Crystal record: Sc2CdGeO5 (P3m1)

This crystal was built from Sc2ZnGeO5 (P3m1; itself made from Ge2Sb2Te5 by substitution) by replacing Zn by Cd.

Structure relaxed by r2SCAN+rVV10 in the program VASP. Also run on that structure: the hybrid HSE06 (VASP). Relaxed separately: rev-vdW-DF2 (VASP).

Computing times, on virtual CPUs of a shared Intel Xeon server
Method | k-points | One run
r2SCAN+rVV10 (VASP) | 11×11×3 | 5.6 min on 4 CPUs
rev-vdW-DF2 (VASP) | 11×11×3 | 1.8 min on 2 CPUs
revTPSS (VASP) | 11×11×3 | 6.9 min on 4 CPUs
HSE06 (VASP) | 6×6×1 | 4.7 min on 12 CPUs
HSE06+BSE (VASP) | 9×9×2 | 16 min on 16 CPUs
One run is the wall time to compute the 9-atom cell from scratch, at fixed geometry with those k-points, plus any analysis of its bands, orbitals and charges, which differs between methods. The time of a method with +BSE in its name includes its semilocal bands and screening, but not the run whose gap it borrows.

A machine-learned potential finds that this structure, once disturbed, distorts and gains at least 56 meV per atom. Optical values are for the mean permittivity over polarisations, from direct transitions, broadened by 0.1 eV or more, and lack excitons, local fields and phonons. They have a k-mesh of their own (16×16×4), which can leave them a few per cent off. For HSE06 they come from the transitions of r2SCAN+rVV10, all moved by the difference between the direct gaps, which can jump by a few tenths of an eV where that gap changes its k-point or its bands. The onset of absorption is not the band gap. In tests on known crystals, it was typically 23% too low in PBEsol and 8% too low in r2SCAN, but 9% too high with the hybrid HSE06. In tests on transparent crystals, the index at 589 nm was typically 11% too high in PBEsol and 6% too high in r2SCAN, and 3 or 4% off with the hybrid HSE06.

The crystal is trigonal (P3m1). Its primitive cell in POSCAR format:
Sc2CdGeO5
1.0
3.2523 0 0
-1.6262 2.8166 0
0 0 12.6054
O Sc Cd Ge
5 2 1 1
Direct
0 0 0.001
0.6667 0.3333 0.7746
0.3333 0.6667 0.2238
0.3333 0.6667 0.6074
0.6667 0.3333 0.3912
0 0 0.6648
0 0 0.3345
0.6667 0.3333 0.1124
0.3333 0.6667 0.8902

Property | Method and value
Band gap (eV) | r2SCAN+rVV10 gives 1.72, HSE06 gives 2.37, rev-vdW-DF2 gives 1.49
Formation energy (eV/atom) | r2SCAN+rVV10 gives −2.477, rev-vdW-DF2 gives −2.419
Volume per atom (Å³) | r2SCAN+rVV10 gives 12.83, rev-vdW-DF2 gives 13.07
Onset of strong absorption (10 per μm), in eV | r2SCAN+rVV10 gives 2.52, HSE06 gives 3.17, rev-vdW-DF2 gives 2.21
Reflectance at 589 nm (%) | r2SCAN+rVV10 gives 21.1, HSE06 gives 17.4, rev-vdW-DF2 gives 27.2
Refractive index at 589 nm | r2SCAN+rVV10 gives 2.70, HSE06 gives 2.43, rev-vdW-DF2 gives 3.17

In r2SCAN+rVV10 the gap is indirect; the valence edge is mainly O p and Ge s. Excitons were added by the Bethe-Salpeter equation (HSE06+BSE, in VASP), on r2SCAN bands moved rigidly to the gap of HSE06. The equation's k-mesh and limited bands can put its refractive index 5% off, or 10% near the absorption edge. HSE06's gap is often 1 to 3 eV too narrow in a wide-gap crystal, and about 1 eV in a thin film, which puts the excitons too low by as much, and an index up to 15% too high. In HSE06+BSE, the mean refractive index at 589 nm is 2.63.